Relaxed structures: Mg4Se3Te

A uniaxial stress strained Mg4Se3Te along [010]. Positive strain is tensile. Indices refer to the conventional cell of the ordered crystal (Cm). On the hexagonal axes of the simpler crystal in which Se and Te aren't told apart, [010] is of the type <11-20>. The atoms and the rest of the lattice relaxed, so that the only stress is the imposed one.

Mg4Se3Te (Cm), relaxed in r2SCAN (our DFT code):
{"group": "Cm", "cell": {"a": 15.804, "b": 4.314, "c": 7.456, "beta": 118.02}, "sites": [["Mg", "2a", 0.2493, 0, 0.569], ["Mg", "2a", 0.2592, 0.5, 0.1075], ["Mg", "2a", 0.489, 0.5, 0.6578], ["Mg", "2a", 0.4997, 0, 0.1626], ["Se", "2a", 0.1878, 0.5, 0.3538], ["Se", "2a", 0.4344, 0, 0.7678], ["Se", "2a", 0.4438, 0.5, 0.2751], ["Te", "2a", 0.1869, 0, 0.8564]]}

Mg4Se3Te (Cm), relaxed in LDA (SIESTA):
{"group": "Cm", "cell": {"a": 15.687, "b": 4.299, "c": 7.423, "beta": 118.1}, "sites": [["Mg", "2a", 0.2485, 0, 0.5692], ["Mg", "2a", 0.2592, 0.5, 0.107], ["Mg", "2a", 0.4888, 0.5, 0.6577], ["Mg", "2a", 0.4993, 0, 0.1615], ["Se", "2a", 0.1879, 0.5, 0.3541], ["Se", "2a", 0.4344, 0, 0.7676], ["Se", "2a", 0.4447, 0.5, 0.2756], ["Te", "2a", 0.1871, 0, 0.8573]]}

Mg4Se3Te (Cm), -1% uniaxial strain along [010], relaxed in r2SCAN (our DFT code):
{"group": "Cm", "cell": {"a": 15.853, "b": 4.271, "c": 7.488, "beta": 118.09}, "sites": [["Mg", "2a", 0.2497, 0, 0.5693], ["Mg", "2a", 0.2593, 0.5, 0.1076], ["Mg", "2a", 0.4894, 0.5, 0.6584], ["Mg", "2a", 0.4998, 0, 0.163], ["Se", "2a", 0.1874, 0.5, 0.3514], ["Se", "2a", 0.4342, 0, 0.7696], ["Se", "2a", 0.4434, 0.5, 0.2768], ["Te", "2a", 0.1867, 0, 0.8539]]}

Mg4Se3Te (Cm), -1% uniaxial strain along [010], relaxed in PBEsol (VASP):
{"group": "Cm", "cell": {"a": 15.786, "b": 4.266, "c": 7.476, "beta": 118.16}, "sites": [["Mg", "2a", 0.2491, 0, 0.5687], ["Mg", "2a", 0.2597, 0.5, 0.108], ["Mg", "2a", 0.4889, 0.5, 0.6582], ["Mg", "2a", 0.4995, 0, 0.1623], ["Se", "2a", 0.1874, 0.5, 0.3512], ["Se", "2a", 0.4342, 0, 0.7698], ["Se", "2a", 0.4444, 0.5, 0.2776], ["Te", "2a", 0.1867, 0, 0.8542]]}

Mg4Se3Te (Cm), -1% uniaxial strain along [010], relaxed in LDA (SIESTA):
{"group": "Cm", "cell": {"a": 15.744, "b": 4.256, "c": 7.457, "beta": 118.19}, "sites": [["Mg", "2a", 0.2489, 0, 0.5693], ["Mg", "2a", 0.2593, 0.5, 0.1069], ["Mg", "2a", 0.4893, 0.5, 0.6586], ["Mg", "2a", 0.4995, 0, 0.1623], ["Se", "2a", 0.1875, 0.5, 0.3513], ["Se", "2a", 0.4342, 0, 0.7697], ["Se", "2a", 0.4443, 0.5, 0.2775], ["Te", "2a", 0.1869, 0, 0.8544]]}

Mg4Se3Te (Cm), -0.5% uniaxial strain along [010], relaxed in r2SCAN (our DFT code):
{"group": "Cm", "cell": {"a": 15.828, "b": 4.292, "c": 7.472, "beta": 118.05}, "sites": [["Mg", "2a", 0.2495, 0, 0.5692], ["Mg", "2a", 0.2592, 0.5, 0.1075], ["Mg", "2a", 0.4892, 0.5, 0.6581], ["Mg", "2a", 0.4998, 0, 0.1628], ["Se", "2a", 0.1876, 0.5, 0.3526], ["Se", "2a", 0.4343, 0, 0.7687], ["Se", "2a", 0.4436, 0.5, 0.2759], ["Te", "2a", 0.1868, 0, 0.8551]]}

Mg4Se3Te (Cm), -0.5% uniaxial strain along [010], relaxed in PBEsol (VASP):
{"group": "Cm", "cell": {"a": 15.759, "b": 4.288, "c": 7.459, "beta": 118.12}, "sites": [["Mg", "2a", 0.2489, 0, 0.5686], ["Mg", "2a", 0.2597, 0.5, 0.108], ["Mg", "2a", 0.4887, 0.5, 0.6578], ["Mg", "2a", 0.4994, 0, 0.162], ["Se", "2a", 0.1876, 0.5, 0.3525], ["Se", "2a", 0.4343, 0, 0.7688], ["Se", "2a", 0.4446, 0.5, 0.2767], ["Te", "2a", 0.1869, 0, 0.8556]]}

Mg4Se3Te (Cm), -0.5% uniaxial strain along [010], relaxed in LDA (SIESTA):
{"group": "Cm", "cell": {"a": 15.716, "b": 4.278, "c": 7.44, "beta": 118.15}, "sites": [["Mg", "2a", 0.2487, 0, 0.5693], ["Mg", "2a", 0.2593, 0.5, 0.1069], ["Mg", "2a", 0.4891, 0.5, 0.6581], ["Mg", "2a", 0.4994, 0, 0.1619], ["Se", "2a", 0.1877, 0.5, 0.3527], ["Se", "2a", 0.4343, 0, 0.7687], ["Se", "2a", 0.4445, 0.5, 0.2765], ["Te", "2a", 0.187, 0, 0.8558]]}

Mg4Se3Te (Cm), +0.5% uniaxial strain along [010], relaxed in r2SCAN (our DFT code):
{"group": "Cm", "cell": {"a": 15.778, "b": 4.336, "c": 7.439, "beta": 117.98}, "sites": [["Mg", "2a", 0.2491, 0, 0.5689], ["Mg", "2a", 0.2591, 0.5, 0.1074], ["Mg", "2a", 0.4888, 0.5, 0.6575], ["Mg", "2a", 0.4996, 0, 0.1624], ["Se", "2a", 0.1879, 0.5, 0.355], ["Se", "2a", 0.4345, 0, 0.7669], ["Se", "2a", 0.4439, 0.5, 0.2743], ["Te", "2a", 0.187, 0, 0.8577]]}

Mg4Se3Te (Cm), +0.5% uniaxial strain along [010], relaxed in PBEsol (VASP):
{"group": "Cm", "cell": {"a": 15.702, "b": 4.331, "c": 7.425, "beta": 118.03}, "sites": [["Mg", "2a", 0.2485, 0, 0.5684], ["Mg", "2a", 0.2596, 0.5, 0.1081], ["Mg", "2a", 0.4882, 0.5, 0.657], ["Mg", "2a", 0.4993, 0, 0.1613], ["Se", "2a", 0.1879, 0.5, 0.3552], ["Se", "2a", 0.4344, 0, 0.7667], ["Se", "2a", 0.445, 0.5, 0.2749], ["Te", "2a", 0.1871, 0, 0.8584]]}

Mg4Se3Te (Cm), +0.5% uniaxial strain along [010], relaxed in LDA (SIESTA):
{"group": "Cm", "cell": {"a": 15.658, "b": 4.321, "c": 7.405, "beta": 118.05}, "sites": [["Mg", "2a", 0.2483, 0, 0.5693], ["Mg", "2a", 0.2592, 0.5, 0.1071], ["Mg", "2a", 0.4886, 0.5, 0.6571], ["Mg", "2a", 0.4993, 0, 0.1611], ["Se", "2a", 0.1881, 0.5, 0.3556], ["Se", "2a", 0.4345, 0, 0.7664], ["Se", "2a", 0.4449, 0.5, 0.2745], ["Te", "2a", 0.1872, 0, 0.8589]]}

Mg4Se3Te (Cm), +1% uniaxial strain along [010], relaxed in r2SCAN (our DFT code):
{"group": "Cm", "cell": {"a": 15.752, "b": 4.357, "c": 7.423, "beta": 117.94}, "sites": [["Mg", "2a", 0.249, 0, 0.5687], ["Mg", "2a", 0.259, 0.5, 0.1074], ["Mg", "2a", 0.4886, 0.5, 0.6572], ["Mg", "2a", 0.4995, 0, 0.1622], ["Se", "2a", 0.1881, 0.5, 0.3563], ["Se", "2a", 0.4346, 0, 0.766], ["Se", "2a", 0.4441, 0.5, 0.2734], ["Te", "2a", 0.1871, 0, 0.859]]}

Mg4Se3Te (Cm), +1% uniaxial strain along [010], relaxed in PBEsol (VASP):
{"group": "Cm", "cell": {"a": 15.674, "b": 4.352, "c": 7.407, "beta": 117.99}, "sites": [["Mg", "2a", 0.2483, 0, 0.5682], ["Mg", "2a", 0.2595, 0.5, 0.1081], ["Mg", "2a", 0.488, 0.5, 0.6566], ["Mg", "2a", 0.4992, 0, 0.161], ["Se", "2a", 0.1881, 0.5, 0.3566], ["Se", "2a", 0.4345, 0, 0.7657], ["Se", "2a", 0.4452, 0.5, 0.2739], ["Te", "2a", 0.1872, 0, 0.8599]]}

Mg4Se3Te (Cm), +1% uniaxial strain along [010], relaxed in LDA (SIESTA):
{"group": "Cm", "cell": {"a": 15.628, "b": 4.342, "c": 7.387, "beta": 118.0}, "sites": [["Mg", "2a", 0.2481, 0, 0.5692], ["Mg", "2a", 0.2591, 0.5, 0.1072], ["Mg", "2a", 0.4883, 0.5, 0.6566], ["Mg", "2a", 0.4992, 0, 0.1608], ["Se", "2a", 0.1883, 0.5, 0.3571], ["Se", "2a", 0.4346, 0, 0.7653], ["Se", "2a", 0.4451, 0.5, 0.2734], ["Te", "2a", 0.1873, 0, 0.8604]]}

Mg4Se3Te (Cm), +1% uniaxial strain along [010], other dimensions held, relaxed in r2SCAN (our DFT code):
{"group": "Cm", "cell": {"a": 15.804, "b": 4.357, "c": 7.456, "beta": 118.02}, "sites": [["Mg", "2a", 0.2491, 0, 0.5688], ["Mg", "2a", 0.2589, 0.5, 0.1071], ["Mg", "2a", 0.4888, 0.5, 0.6574], ["Mg", "2a", 0.4995, 0, 0.1624], ["Se", "2a", 0.1881, 0.5, 0.3555], ["Se", "2a", 0.4346, 0, 0.7666], ["Se", "2a", 0.4439, 0.5, 0.274], ["Te", "2a", 0.1872, 0, 0.8581]]}

Mg4Se3Te (Cm), +1% uniaxial strain along [010], other dimensions held, relaxed in PBEsol (VASP):
{"group": "Cm", "cell": {"a": 15.731, "b": 4.352, "c": 7.442, "beta": 118.08}, "sites": [["Mg", "2a", 0.2485, 0, 0.5683], ["Mg", "2a", 0.2593, 0.5, 0.1078], ["Mg", "2a", 0.4882, 0.5, 0.657], ["Mg", "2a", 0.4991, 0, 0.1614], ["Se", "2a", 0.1881, 0.5, 0.3557], ["Se", "2a", 0.4347, 0, 0.7665], ["Se", "2a", 0.4449, 0.5, 0.2746], ["Te", "2a", 0.1873, 0, 0.8588]]}

Mg4Se3Te (Cm), +1% uniaxial strain along [010], other dimensions held, relaxed in LDA (SIESTA):
{"group": "Cm", "cell": {"a": 15.688, "b": 4.342, "c": 7.423, "beta": 118.1}, "sites": [["Mg", "2a", 0.2483, 0, 0.5692], ["Mg", "2a", 0.2589, 0.5, 0.1069], ["Mg", "2a", 0.4886, 0.5, 0.6571], ["Mg", "2a", 0.4991, 0, 0.1611], ["Se", "2a", 0.1882, 0.5, 0.3561], ["Se", "2a", 0.4347, 0, 0.7661], ["Se", "2a", 0.4448, 0.5, 0.2742], ["Te", "2a", 0.1874, 0, 0.8593]]}
